Computed properties of Rb2TeO2F4 (I4/m)

The starting structure is a calculated one, made by putting other elements into a structure from the Materials Project or the Crystallography Open Database and relaxing it with the learned potential PET-OMat.

Structure relaxed by r2SCAN in our DFT code. Also run on that structure: the hybrid HSE06 (our DFT code). Relaxed separately: PBEsol (our DFT code) and the machine-learned potential SevenNet-l3i5.

Computing times, on virtual CPUs of a shared AMD EPYC server
Method | k-points | One run
r2SCAN (our DFT code) | 6×6×6 | 38 s on 1 CPU
PBEsol (our DFT code) | 6×6×6 | 28 s on 1 CPU
MS-PBEl (VASP) | 6×6×6 | not given
r2SCAN+D3(BJ) (our DFT code) | 6×6×6 | 30 s on 1 CPU
HSE12 (VASP) | 3×3×3 | not given
HSE06 (our DFT code) | 3×3×3 | 39 s on 1 CPU
HSE06+BSE (VASP) | 5×5×5 | not given
SevenNet-l3i5 | n/a | under 1 s on 1 CPU
One run is the wall time to compute the 9-atom cell from scratch, at fixed geometry with those k-points, plus any analysis of its bands, orbitals and charges, which differs between methods. The time of a method with +BSE in its name includes its semilocal bands and screening, but not the run whose gap it borrows.

Spin-orbit coupling is left out of the properties listed below, though the crystal holds Te.

The crystal is tetragonal (I4/m). Its primitive cell in fractional coordinates:
a, b, c = 6.45, 6.45, 6.45 Å; α, β, γ = 125.33°, 125.33°, 81°
O 0.1842 0.1842 0
O 0.8158 0.8158 0
F 0.2762 0.1777 0.4539
F 0.7238 0.8223 0.5461
F 0.1777 0.7238 0.9015
F 0.8223 0.2762 0.0985
Rb 0.75 0.25 0.5
Rb 0.25 0.75 0.5
Te 0 0 0

Rb has 4 F at 2.98 and 4 O at 3.03 Å; Te has 4 F at 1.95 and 2 O at 1.81 Å.

Property | r2SCAN | HSE06 | PBEsol | SevenNet-l3i5
Band gap (eV) | 4.10 | 5.34 | 3.31 | n/a
Formation energy (eV/atom) | −2.237 | n/a | −2.092 | −2.105
Volume per atom (Å³) | 19.13 | n/a | 19.39 | 20.79
Mean static permittivity | 4.9 | n/a | 5.6 | n/a
Bulk modulus (GPa) | n/a | n/a | 13 | 10
Harmonic-mean electron mass (m_e) | 0.881 | n/a | 0.936 | n/a
Mean electronic permittivity | 2.11 | n/a | 2.20 | n/a
Shear modulus (GPa) | n/a | n/a | 6 | 6

In r2SCAN the gap is direct; the valence edge is mainly O p. LDA in the program GPAW disagrees on the volume per atom, giving 16.43 Å³. Excitons were added by the Bethe-Salpeter equation (HSE06+BSE, in VASP), on PBEsol bands moved rigidly to the gap of HSE06. In tests, such excitons' binding energies lay up to 35% above those of published calculations. The ions are held still. In a polar crystal their screening weakens the real binding, at times severalfold if it is well under 1 eV. HSE06's gap is often 1 to 3 eV too narrow in a wide-gap crystal, and about 1 eV in a thin film, which puts the excitons too low by as much, and an index up to 15% too high. In HSE06+BSE, the lowest direct exciton's binding energy is 3.19 eV and the lowest bright exciton's energy is 2.74 eV. The binding energy counts from the smallest direct gap, and that exciton is dark or weak.

At 0 K, r2SCAN finds no imaginary vibration at the zone centre.